Relaxed structures: Ti4In3

Films of Ti4In3 were cut with (0001), (10-10) or (10-11) faces. Each has the bulk's composition, and bare surfaces. Indices refer to the conventional cell of the ordered crystal (P63/m). On the hexagonal axes of the simpler crystal in which Ti and In aren't told apart, (0001) is of the type {0001}, (10-10) is of the type {21-30} and (10-11) is of the type {21-37}. The in-plane lattice was held at the bulk's, and all atoms relaxed.

Ti4In3 (P63/m), relaxed in PBEsol:
{"group": "P6_3/m", "cell": {"a": 7.943, "c": 4.737}, "sites": [["In", "6h", 0.0834, 0.6258, 0.25], ["Ti", "2d", "1/3", "2/3", 0.75], ["Ti", "6h", 0.0245, 0.8026, 0.75]]}

The (0001) surface of Ti4In3 (P63/m), 11.8 Å film, relaxed in r2SCAN:
35
Lattice="8.0089 0 0 -4.0045 6.9359 0 0 0 22.4732" pbc="T T F"
In 1.244 3.21 6.275
In -1.846 4.254 6.275
In 0.602 6.408 6.275
Ti 1.649 0.185 6.557
Ti 7.024 1.335 6.557
Ti 4.004 2.312 6.617
Ti 3.34 5.415 6.557
Ti 0.709 1.559 8.807
Ti 0 4.624 8.839
Ti -3.009 5.543 8.807
Ti 2.3 6.77 8.807
In 3.345 0.533 8.851
In 5.875 2.631 8.851
In 2.793 3.773 8.851
Ti 1.699 0.162 11.237
Ti 7.019 1.391 11.237
Ti 4.004 2.312 11.237
In 1.164 3.162 11.237
In -1.848 4.347 11.237
Ti 3.295 5.383 11.237
In 0.684 6.363 11.237
In 3.345 0.533 13.622
In 5.875 2.631 13.622
In 2.793 3.773 13.622
Ti 0 4.624 13.634
Ti 0.709 1.559 13.666
Ti -3.009 5.543 13.666
Ti 2.3 6.77 13.666
Ti 1.649 0.185 15.916
Ti 7.024 1.335 15.916
Ti 4.004 2.312 15.856
Ti 3.34 5.415 15.916
In 1.244 3.21 16.198
In -1.846 4.254 16.198
In 0.602 6.408 16.198

The (0001) surface of Ti4In3 (P63/m), 11.8 Å film, relaxed in PBEsol:
35
Lattice="7.943 0 0 -3.9715 6.8789 0 0 0 22.4732" pbc="T T F"
In 1.224 3.184 6.319
In -1.826 4.226 6.319
In 0.602 6.347 6.319
Ti 1.644 0.202 6.607
Ti 6.946 1.323 6.607
Ti 3.324 5.355 6.607
Ti 3.972 2.293 6.663
Ti 0.694 1.542 8.825
Ti -2.983 5.507 8.825
Ti 2.29 6.709 8.825
In 3.323 0.534 8.88
In 5.819 2.611 8.88
In 2.772 3.734 8.88
Ti 0 4.586 8.854
Ti 1.67 0.163 11.237
Ti 6.967 1.364 11.237
Ti 3.972 2.293 11.237
In 1.147 3.141 11.237
In -1.825 4.315 11.237
Ti 3.278 5.351 11.237
In 0.678 6.302 11.237
In 3.323 0.534 13.593
Ti 0.694 1.542 13.648
In 5.819 2.611 13.593
In 2.772 3.734 13.593
Ti 0 4.586 13.619
Ti -2.983 5.507 13.648
Ti 2.29 6.709 13.648
Ti 3.972 2.293 15.81
Ti 1.644 0.202 15.867
Ti 6.946 1.323 15.867
Ti 3.324 5.355 15.867
In 1.224 3.184 16.155
In -1.826 4.226 16.155
In 0.602 6.347 16.155

The (10-10) surface of Ti4In3 (P63/m), 13.8 Å film, relaxed in r2SCAN:
28
Lattice="8.0089 0 0 0 4.783 0 0 0 26.4245" pbc="T T F"
Ti 1.799 1.196 6.746
In 3.494 3.587 6.92
Ti 7.207 1.196 7.692
Ti 0.825 3.587 7.971
In 5.877 3.587 8.54
Ti 3.851 1.196 8.614
In 1.153 1.196 9.591
In 2.84 3.587 10.106
In 6.092 1.196 10.509
Ti 7.914 3.587 10.855
Ti 3.329 1.196 11.736
Ti 5.014 3.587 11.804
In 0.675 1.196 12.657
Ti 2.311 3.587 13.115
Ti 5.698 1.196 13.309
In 7.334 3.587 13.768
Ti 2.995 1.196 14.621
Ti 4.68 3.587 14.689
Ti 0.095 1.196 15.57
In 1.917 3.587 15.915
In 5.169 1.196 16.319
In 6.856 3.587 16.833
Ti 4.158 3.587 17.81
In 2.132 1.196 17.884
Ti 7.184 1.196 18.454
Ti 0.802 3.587 18.733
In 4.515 1.196 19.505
Ti 6.21 3.587 19.679

The (10-10) surface of Ti4In3 (P63/m), 13.8 Å film, relaxed in PBEsol:
28
Lattice="7.943 0 0 0 4.7369 0 0 0 26.4245" pbc="T T F"
Ti 1.766 1.184 6.815
In 3.462 3.553 6.947
Ti 7.136 1.184 7.756
Ti 0.806 3.553 8.002
Ti 3.831 1.184 8.638
In 5.82 3.553 8.603
In 1.154 1.184 9.629
In 2.823 3.553 10.126
In 6.048 1.184 10.54
Ti 7.844 3.553 10.869
Ti 3.31 1.184 11.756
Ti 4.974 3.553 11.835
In 0.663 1.184 12.657
Ti 2.3 3.553 13.11
Ti 5.643 1.184 13.314
In 7.28 3.553 13.767
Ti 2.969 1.184 14.59
Ti 4.633 3.553 14.669
Ti 0.099 1.184 15.555
In 1.895 3.553 15.884
In 5.12 1.184 16.298
In 6.789 3.553 16.796
In 2.123 1.184 17.822
Ti 4.112 3.553 17.787
Ti 7.137 1.184 18.423
Ti 0.807 3.553 18.669
In 4.481 1.184 19.478
Ti 6.177 3.553 19.609

The (10-11) surface of Ti4In3 (P63/m), 7.8 Å film, relaxed in r2SCAN:
28
Lattice="9.3284 0.002 0 -3.4395 7.2327 0 0 0 20.5832" pbc="T T F"
In 5.472 4.333 6.869
In 0.282 5.378 6.904
Ti 2.838 1.139 7.148
Ti 0.67 2.539 7.387
In 5.869 1.451 7.646
Ti 3.072 5.766 7.94
Ti -2.247 6.51 8.031
Ti -1.489 3.69 8.556
Ti 3.581 2.955 8.66
In 8.281 0.792 9.025
Ti 0.482 7.135 9.217
In 1.164 4.248 9.672
Ti 1.709 1.418 9.797
In 5.321 4.914 9.829
Ti 5.631 2.072 10.787
In -1.42 5.809 10.754
In 2.736 6.475 10.911
Ti 3.418 3.588 11.366
In -0.941 2.698 11.558
Ti 3.758 0.535 11.923
Ti 5.389 7.033 12.027
Ti 6.147 4.214 12.552
Ti 0.828 4.957 12.643
In 1.471 2.04 12.937
Ti 6.67 0.952 13.196
Ti 4.502 2.351 13.435
In 3.618 5.345 13.679
In -1.571 6.39 13.715

The (10-11) surface of Ti4In3 (P63/m), 7.8 Å film, relaxed in PBEsol:
28
Lattice="9.2482 0.0003 0 -3.4112 7.1732 0 0 0 20.5832" pbc="T T F"
In 5.426 4.304 6.882
In 0.276 5.342 6.922
Ti 2.79 1.132 7.189
Ti 0.642 2.499 7.424
In 5.809 1.442 7.66
Ti 3.043 5.717 7.992
Ti -2.227 6.464 8.071
Ti -1.479 3.665 8.563
Ti 3.531 2.952 8.655
In 8.207 0.779 9.053
Ti 0.482 7.075 9.229
In 1.142 4.212 9.67
Ti 1.715 1.405 9.82
In 5.272 4.875 9.829
Ti 5.561 2.055 10.763
In -1.407 5.758 10.754
In 2.722 6.421 10.913
Ti 3.383 3.558 11.355
In -0.932 2.681 11.53
Ti 3.745 0.508 11.928
Ti 5.344 6.968 12.021
Ti 6.092 4.169 12.512
Ti 0.822 4.917 12.591
In 1.467 2.018 12.923
Ti 6.634 0.961 13.16
Ti 4.486 2.328 13.394
In 3.589 5.291 13.661
In -1.561 6.329 13.701
